Monoclinic K2TlInO4 from first principles

The starting structure is a calculated one from the Alexandria database (agm004785846).

Method
We optimised the atoms and lattice with plane-wave r2SCAN in our DFT code, keeping the symmetry. We then ran G0W0@HSE06 (VASP) on the result. For comparison we relaxed it with PBEsol (our DFT code).

Computing times, on virtual CPUs of a shared AMD EPYC server
Method | k-points | One run
r2SCAN (our DFT code) | 5×8×4 | 44 s on 1 CPU
PBEsol (our DFT code) | 5×8×4 | 23 s on 1 CPU
r2SCAN+D3(BJ)-ATM (our DFT code) | 5×8×4 | 20 s on 1 CPU
TASK (VASP) | 5×8×4 | not given
HSE06 (our DFT code) | 3×4×3 | 39 s on 1 CPU
DD-RSH-CAM+SOC (our DFT code) | 3×4×3 | 3.1 min on 2 CPUs
G0W0@HSE06 (VASP) | 3×5×2 | not given
evGW0@r2SCAN (VASP) | 2×4×2 | not given
G0W0+BSE (VASP) | 5×8×4 | not given
One run is the wall time to compute the 8-atom cell from scratch, at fixed geometry with those k-points, plus any analysis of its bands, orbitals and charges, which differs between methods. One run of DD-RSH-CAM+SOC (our DFT code) leaves out the run for its permittivity. The time of a method with +BSE in its name includes its semilocal bands and screening, but not the run whose gap it borrows.

The G0W0@HSE06 k-mesh misses a band edge, which was reached by a step of 0.10 eV along the r2SCAN bands. Spin-orbit coupling is left out of the properties listed below, though the crystal holds Tl.

Properties
Property | Method and value
Band gap (eV) | r2SCAN gives 1.72, G0W0@HSE06 gives 3.05, PBEsol gives 1.30
Formation energy (eV/atom) | r2SCAN gives −1.492, PBEsol gives −1.369
Volume per atom (Å³) | r2SCAN gives 15.09, PBEsol gives 14.98
Mean static permittivity | r2SCAN gives 11.2, PBEsol gives 12.0

In r2SCAN the gap is indirect; the valence edge is mainly O p. The self-consistent evGW0@r2SCAN in the program VASP gives a band gap of 2.78 eV. Excitons were added by the Bethe-Salpeter equation (G0W0+BSE, in VASP), on r2SCAN bands moved rigidly to the gap of G0W0@HSE06. The equation's k-mesh and limited bands can put its refractive index 5% off, or 10% near the absorption edge. Too narrow a borrowed gap puts the excitons too low by as much, and an index too high. In G0W0+BSE, the mean refractive index at 589 nm is 2.15.

Stability
At 0 K, r2SCAN finds no imaginary vibration at the zone centre.

Structure
The crystal is monoclinic (P2/m). Its primitive cell in JSON:
{"lattice_angstrom": [[5.8608, 0.0, -0.0031], [0.0, 3.3746, 0.0], [-1.9441, 0.0, 6.1063]], "species": ["O", "O", "O", "O", "K", "K", "In", "Tl"], "fractional": [[0.242, 0.0, 0.6922], [0.758, 0.0, 0.3078], [0.2806, 0.5, 0.3109], [0.7194, 0.5, 0.6891], [0.0, 0.0, 0.0], [0.5, 0.5, 0.0], [0.5, 0.0, 0.5], [0.0, 0.5, 0.5]]}